Relaxed structures: TaWS2Se2

Sheets with different numbers of (100) layers were taken from layered TaWS2Se2, stacked as in the bulk. Indices refer to the conventional cell of the ordered crystal (Cm). On the hexagonal axes of the simpler crystal in which Ta and W aren't told apart, (100) is of the type {0001}. Each sheet stands free in vacuum, and its atoms and in-plane lattice relaxed.

TaWS2Se2 (Cm), relaxed in r2SCAN+D3(BJ):
{"group": "Cm", "cell": {"a": 12.641, "b": 3.315, "c": 5.754, "beta": 98.84}, "sites": [["S", "2a", 0.3724, 0.5, 0.2865], ["S", "2a", 0.3752, 0, 0.7956], ["Se", "2a", 0.1279, 0.5, 0.8796], ["Se", "2a", 0.1308, 0, 0.3749], ["Ta", "2a", 0.4933, 0, 0.4928], ["W", "2a", 0.4944, 0.5, 0.0021]]}

TaWS2Se2 (Cm), relaxed in rVV10:
{"group": "Cm", "cell": {"a": 12.734, "b": 3.363, "c": 5.837, "beta": 98.88}, "sites": [["S", "2a", 0.3714, 0.5, 0.2862], ["S", "2a", 0.3738, 0, 0.7952], ["Se", "2a", 0.1297, 0.5, 0.8798], ["Se", "2a", 0.1321, 0, 0.3754], ["Ta", "2a", 0.4929, 0, 0.4935], ["W", "2a", 0.4941, 0.5, 0.0012]]}

A sheet of TaWS2Se2 (Cm), 1 layer, relaxed in r2SCAN+D3(BJ):
6
Lattice="5.7678 0 0 0 3.3231 0 0 0 16.2799" pbc="T T F"
Se 3.859 0 6.526
Se 0.944 1.662 6.566
W 5.744 0 8.23
Ta 2.918 1.662 8.251
S 0.932 1.662 9.718
S 3.867 0 9.756

A sheet of TaWS2Se2 (Cm), 1 layer, relaxed in rVV10:
6
Lattice="5.8402 0 0 0 3.365 0 0 0 16.2799" pbc="T T F"
Se 3.907 0 6.498
Se 0.958 1.683 6.531
W 5.822 0 8.233
Ta 2.947 1.683 8.257
S 0.944 1.683 9.747
S 3.917 0 9.779

A sheet of TaWS2Se2 (Cm), 2 layers, relaxed in r2SCAN+D3(BJ):
12
Lattice="5.7601 0 0 0 3.3193 0 0 0 22.5701" pbc="T T F"
Se 3.859 0 6.539
Se 0.944 1.66 6.58
W 5.74 0 8.25
Ta 2.913 1.66 8.262
S 0.937 1.66 9.734
S 3.863 0 9.769
Se 5.732 0 12.841
Se 2.88 1.66 12.802
Ta 1.945 0 14.526
W 4.76 1.66 14.502
S 5.719 0 15.993
S 2.89 1.66 16.037

A sheet of TaWS2Se2 (Cm), 2 layers, relaxed in rVV10:
12
Lattice="5.8373 0 0 0 3.3632 0 0 0 22.5701" pbc="T T F"
Se 3.911 0 6.489
Se 0.959 1.682 6.526
W 5.821 0 8.233
Ta 2.95 1.682 8.245
S 0.953 1.682 9.741
S 3.916 0 9.773
Se 5.809 0 12.826
Se 2.916 1.682 12.796
W 4.83 1.682 14.525
Ta 1.961 0 14.554
S 5.793 0 16.043
S 2.929 1.682 16.081

A sheet of TaWS2Se2 (Cm), 3 layers, relaxed in r2SCAN+D3(BJ):
18
Lattice="5.7583 0 0 0 3.3177 0 0 0 28.8603" pbc="T T F"
Se 3.859 0 6.556
Se 0.945 1.659 6.598
W 5.739 0 8.269
Ta 2.914 1.659 8.28
S 3.863 0 9.787
S 0.938 1.659 9.753
Se 2.885 1.659 12.818
Se 5.732 0 12.856
Ta 1.943 0 14.537
W 4.765 1.659 14.522
S 5.723 0 16.009
S 2.892 1.659 16.048
Se 1.907 0 19.073
Se 4.758 1.659 19.112
W 3.787 0 20.773
Ta 0.972 1.659 20.797
S 1.917 0 22.31
S 4.745 1.659 22.265

A sheet of TaWS2Se2 (Cm), 3 layers, relaxed in rVV10:
18
Lattice="5.8372 0 0 0 3.3629 0 0 0 28.8603" pbc="T T F"
Se 3.912 0 6.486
Se 0.96 1.681 6.524
W 5.821 0 8.231
Ta 2.95 1.681 8.243
S 0.954 1.681 9.74
S 3.916 0 9.771
Se 5.811 0 12.821
Se 2.923 1.681 12.788
Ta 1.963 0 14.542
W 4.833 1.681 14.526
S 5.802 0 16.039
S 2.931 1.681 16.074
Se 1.932 0 19.087
Se 4.825 1.681 19.118
W 3.844 0 20.817
Ta 0.979 1.681 20.846
S 4.81 1.681 22.335
S 1.944 0 22.375
